Relaxed structures: Li6UO6

Biaxial strain was applied to Li6UO6 in the (0001) plane. Positive strain is tensile. The atoms and the rest of the lattice relaxed, so that the only stress is the imposed one.

Li6UO6 (R-3m), relaxed in r2SCAN:
{"group": "R-3m", "cell": {"a": 8.368, "c": 7.353}, "sites": [["Li", "18f", 0, 0.3551, 0], ["O", "18h", 0.0852, 0.5426, 0.8123], ["U", "3a", 0, 0, 0]]}

Li6UO6 (R-3m), relaxed in PBEsol+U+SOC:
{"group": "R-3m", "cell": {"a": 8.354, "c": 7.362}, "sites": [["Li", "18f", 0, 0.3548, 0], ["O", "18h", 0.086, 0.543, 0.8129], ["U", "3a", 0, 0, 0]]}

Li6UO6 (R-3m), +1% biaxial strain in the (0001) plane, relaxed in r2SCAN:
{"group": "R-3m", "cell": {"a": 8.451, "c": 7.315}, "sites": [["Li", "18f", 0, 0.3545, 0], ["O", "18h", 0.0866, 0.5433, 0.8125], ["U", "3a", 0, 0, 0]]}

Li6UO6 (R-3m), +1% biaxial strain in the (0001) plane, relaxed in PBEsol:
{"group": "R-3m", "cell": {"a": 8.435, "c": 7.322}, "sites": [["Li", "18f", 0, 0.3539, 0], ["O", "18h", 0.0872, 0.5436, 0.8126], ["U", "3a", 0, 0, 0]]}

Li6UO6 (R-3m), +1% biaxial strain in the (0001) plane, relaxed in PBEsol+U+SOC:
{"group": "R-3m", "cell": {"a": 8.437, "c": 7.325}, "sites": [["Li", "18f", 0, 0.3542, 0], ["O", "18h", 0.0875, 0.5437, 0.8131], ["U", "3a", 0, 0, 0]]}

Li6UO6 (R-3m), +1% biaxial strain in the (0001) plane, relaxed in r2SCAN+D4:
{"group": "R-3m", "cell": {"a": 8.43, "c": 7.295}, "sites": [["Li", "18f", 0, 0.3546, 0], ["O", "18h", 0.0861, 0.5431, 0.8126], ["U", "3a", 0, 0, 0]]}

Li6UO6 (R-3m), +2% biaxial strain in the (0001) plane, relaxed in r2SCAN:
{"group": "R-3m", "cell": {"a": 8.535, "c": 7.279}, "sites": [["Li", "18f", 0, 0.354, 0], ["O", "18h", 0.088, 0.544, 0.8127], ["U", "3a", 0, 0, 0]]}

Li6UO6 (R-3m), +2% biaxial strain in the (0001) plane, relaxed in PBEsol:
{"group": "R-3m", "cell": {"a": 8.519, "c": 7.286}, "sites": [["Li", "18f", 0, 0.3533, 0], ["O", "18h", 0.0886, 0.5443, 0.8128], ["U", "3a", 0, 0, 0]]}

Li6UO6 (R-3m), +2% biaxial strain in the (0001) plane, relaxed in PBEsol+U+SOC:
{"group": "R-3m", "cell": {"a": 8.521, "c": 7.289}, "sites": [["Li", "18f", 0, 0.3536, 0], ["O", "18h", 0.089, 0.5445, 0.8134], ["U", "3a", 0, 0, 0]]}

Li6UO6 (R-3m), +2% biaxial strain in the (0001) plane, relaxed in r2SCAN+D4:
{"group": "R-3m", "cell": {"a": 8.514, "c": 7.258}, "sites": [["Li", "18f", 0, 0.354, 0], ["O", "18h", 0.0876, 0.5438, 0.8128], ["U", "3a", 0, 0, 0]]}

Li6UO6 (R-3m), +3% biaxial strain in the (0001) plane, relaxed in r2SCAN:
{"group": "R-3m", "cell": {"a": 8.619, "c": 7.245}, "sites": [["Li", "18f", 0, 0.3535, 0], ["O", "18h", 0.0895, 0.5447, 0.8129], ["U", "3a", 0, 0, 0]]}

Li6UO6 (R-3m), +3% biaxial strain in the (0001) plane, relaxed in PBEsol:
{"group": "R-3m", "cell": {"a": 8.602, "c": 7.251}, "sites": [["Li", "18f", 0, 0.3528, 0], ["O", "18h", 0.0901, 0.545, 0.813], ["U", "3a", 0, 0, 0]]}

Li6UO6 (R-3m), +3% biaxial strain in the (0001) plane, relaxed in PBEsol+U+SOC:
{"group": "R-3m", "cell": {"a": 8.605, "c": 7.255}, "sites": [["Li", "18f", 0, 0.3531, 0], ["O", "18h", 0.0904, 0.5452, 0.8137], ["U", "3a", 0, 0, 0]]}

Li6UO6 (R-3m), +3% biaxial strain in the (0001) plane, relaxed in r2SCAN+D4:
{"group": "R-3m", "cell": {"a": 8.597, "c": 7.224}, "sites": [["Li", "18f", 0, 0.3536, 0], ["O", "18h", 0.089, 0.5445, 0.813], ["U", "3a", 0, 0, 0]]}

Li6UO6 (R-3m), +3% biaxial strain in the (0001) plane, other dimensions held, relaxed in r2SCAN:
{"group": "R-3m", "cell": {"a": 8.619, "c": 7.353}, "sites": [["Li", "18f", 0, 0.3537, 0], ["O", "18h", 0.0898, 0.5449, 0.8122], ["U", "3a", 0, 0, 0]]}

Li6UO6 (R-3m), +3% biaxial strain in the (0001) plane, other dimensions held, relaxed in PBEsol:
{"group": "R-3m", "cell": {"a": 8.602, "c": 7.359}, "sites": [["Li", "18f", 0, 0.3529, 0], ["O", "18h", 0.0904, 0.5452, 0.8122], ["U", "3a", 0, 0, 0]]}

Li6UO6 (R-3m), +3% biaxial strain in the (0001) plane, other dimensions held, relaxed in PBEsol+U+SOC:
{"group": "R-3m", "cell": {"a": 8.605, "c": 7.362}, "sites": [["Li", "18f", 0, 0.3533, 0], ["O", "18h", 0.0907, 0.5454, 0.8129], ["U", "3a", 0, 0, 0]]}

Li6UO6 (R-3m), +3% biaxial strain in the (0001) plane, other dimensions held, relaxed in r2SCAN+D4:
{"group": "R-3m", "cell": {"a": 8.597, "c": 7.333}, "sites": [["Li", "18f", 0, 0.3537, 0], ["O", "18h", 0.0893, 0.5447, 0.8124], ["U", "3a", 0, 0, 0]]}
